Relaxed structures: MgZn2S3

The Mg and Zn atoms of MgZn2S3 were arranged in different patterns on the sites that they share. All patterns used one cell of 12 atoms with 6 of these sites, and the atoms and the lattice relaxed.

MgZn2S3 (C222), relaxed in PBEsol (VASP):
{"group": "C222", "cell": {"a": 5.449, "b": 16.356, "c": 5.465}, "sites": [["Mg", "4g", 0, 0.1657, 0], ["S", "4k", 0.25, 0.25, 0.7333], ["S", "8l", 0.2428, 0.4198, 0.2557], ["Zn", "2b", 0, 0.5, 0], ["Zn", "2d", 0, 0, 0.5], ["Zn", "4h", 0, 0.3355, 0.5]]}

MgZn2S3 (C2221), relaxed in PBEsol (VASP):
{"group": "C222_1", "cell": {"a": 5.465, "b": 16.339, "c": 5.455}, "sites": [["Mg", "4b", 0, 0.0857, 0.25], ["S", "4a", 0.2359, 0.5, 0], ["S", "8c", 0.2421, 0.3301, 0.489], ["Zn", "4b", 0, 0.251, 0.75], ["Zn", "4b", 0, 0.4158, 0.25]]}
